Relaxed structures: SiGe7

In SiGe7, one Ge atom in 63 (site 6 of 7) was replaced by P, As or In. All runs used one cell of 72 atoms, in which the atoms and the lattice relaxed.

P substituting for Ge (site 6 of 7) in SiGe7 (P3m1), 1 in 63, relaxed in PBEsol:
{"group": "R3m", "cell": {"a": 11.958, "c": 39.042}, "sites": [["Ge", "3a", 0, 0, 0.0029], ["Ge", "3a", 0, 0, 0.2731], ["Ge", "3a", 0, 0, 0.3365], ["Ge", "3a", 0, 0, 0.6688], ["Ge", "3a", 0, 0, 0.9396], ["Ge", "9b", 0.11, 0.22, 0.5258], ["Ge", "9b", 0.1102, 0.5551, 0.3567], ["Ge", "9b", 0.1103, 0.2205, 0.7531], ["Ge", "9b", 0.1106, 0.5553, 0.5257], ["Ge", "9b", 0.1108, 0.2216, 0.192], ["Ge", "9b", 0.1109, 0.5555, 0.7532], ["Ge", "9b", 0.1109, 0.2219, 0.3576], ["Ge", "9b", 0.1111, 0.2221, 0.0239], ["Ge", "9b", 0.1111, 0.2222, 0.4202], ["Ge", "9b", 0.2219, 0.4438, 0.774], ["Ge", "9b", 0.2219, 0.4439, 0.171], ["Ge", "9b", 0.222, 0.444, 0.4415], ["Ge", "9b", 0.222, 0.4441, 0.505], ["Ge", "9b", 0.222, 0.4441, 0.8373], ["Ge", "9b", 0.2222, 0.4444, 0.1078], ["Ge", "18c", 0.001, 0.3342, 0.0031], ["Ge", "18c", 0.0016, 0.3334, 0.2731], ["P", "3a", 0, 0, 0.6058], ["Si", "9b", 0.1093, 0.2186, 0.5872], ["Si", "9b", 0.1107, 0.2215, 0.2532], ["Si", "9b", 0.1109, 0.2219, 0.9202]]}

As substituting for Ge (site 6 of 7) in SiGe7 (P3m1), 1 in 63, relaxed in PBEsol:
{"group": "R3m", "cell": {"a": 11.974, "c": 39.085}, "sites": [["As", "3a", 0, 0, 0.3938], ["Ge", "3a", 0, 0, 0.0604], ["Ge", "3a", 0, 0, 0.329], ["Ge", "3a", 0, 0, 0.6636], ["Ge", "3a", 0, 0, 0.727], ["Ge", "3a", 0, 0, 0.9971], ["Ge", "9b", 0.1105, 0.5552, 0.1623], ["Ge", "9b", 0.1109, 0.5555, 0.4959], ["Ge", "9b", 0.111, 0.5555, 0.8921], ["Ge", "9b", 0.111, 0.222, 0.1621], ["Ge", "9b", 0.111, 0.5555, 0.5591], ["Ge", "9b", 0.1111, 0.5555, 0.2255], ["Ge", "9b", 0.2212, 0.4424, 0.9762], ["Ge", "9b", 0.2213, 0.1107, 0.4746], ["Ge", "9b", 0.2216, 0.1108, 0.2467], ["Ge", "9b", 0.2217, 0.1108, 0.808], ["Ge", "9b", 0.2218, 0.1109, 0.6424], ["Ge", "9b", 0.2221, 0.4442, 0.8077], ["Ge", "9b", 0.2221, 0.111, 0.976], ["Ge", "9b", 0.2222, 0.4444, 0.5801], ["Ge", "9b", 0.2222, 0.1111, 0.5799], ["Ge", "18c", 0.0002, 0.3325, 0.6636], ["Ge", "18c", 0.0012, 0.3344, 0.3935], ["Si", "9b", 0.2204, 0.4408, 0.0801], ["Si", "9b", 0.2216, 0.1108, 0.7468], ["Si", "9b", 0.2217, 0.1109, 0.0799]]}

In substituting for Ge (site 6 of 7) in SiGe7 (P3m1), 1 in 63, relaxed in PBEsol:
{"group": "R3m", "cell": {"a": 11.967, "c": 39.224}, "sites": [["Ge", "3a", 0, 0, 0.0603], ["Ge", "3a", 0, 0, 0.328], ["Ge", "3a", 0, 0, 0.6639], ["Ge", "3a", 0, 0, 0.7271], ["Ge", "3a", 0, 0, 0.997], ["Ge", "9b", 0.1105, 0.2211, 0.2261], ["Ge", "9b", 0.1106, 0.2212, 0.8915], ["Ge", "9b", 0.1106, 0.2213, 0.1634], ["Ge", "9b", 0.1108, 0.2216, 0.4956], ["Ge", "9b", 0.1109, 0.2218, 0.8286], ["Ge", "9b", 0.1111, 0.5556, 0.2254], ["Ge", "9b", 0.2207, 0.4415, 0.1414], ["Ge", "9b", 0.2209, 0.4419, 0.9132], ["Ge", "9b", 0.2215, 0.1108, 0.1412], ["Ge", "9b", 0.2219, 0.4437, 0.4741], ["Ge", "9b", 0.222, 0.111, 0.9132], ["Ge", "9b", 0.2221, 0.4442, 0.3095], ["Ge", "9b", 0.2221, 0.4442, 0.6425], ["Ge", "9b", 0.2221, 0.4442, 0.2468], ["Ge", "9b", 0.2221, 0.4443, 0.9752], ["Ge", "18c", 0.0008, 0.3334, 0.9972], ["Ge", "18c", 0.0023, 0.3348, 0.7272], ["In", "3a", 0, 0, 0.3938], ["Si", "9b", 0.2175, 0.435, 0.0808], ["Si", "9b", 0.2217, 0.4435, 0.413], ["Si", "9b", 0.2221, 0.4443, 0.7466]]}
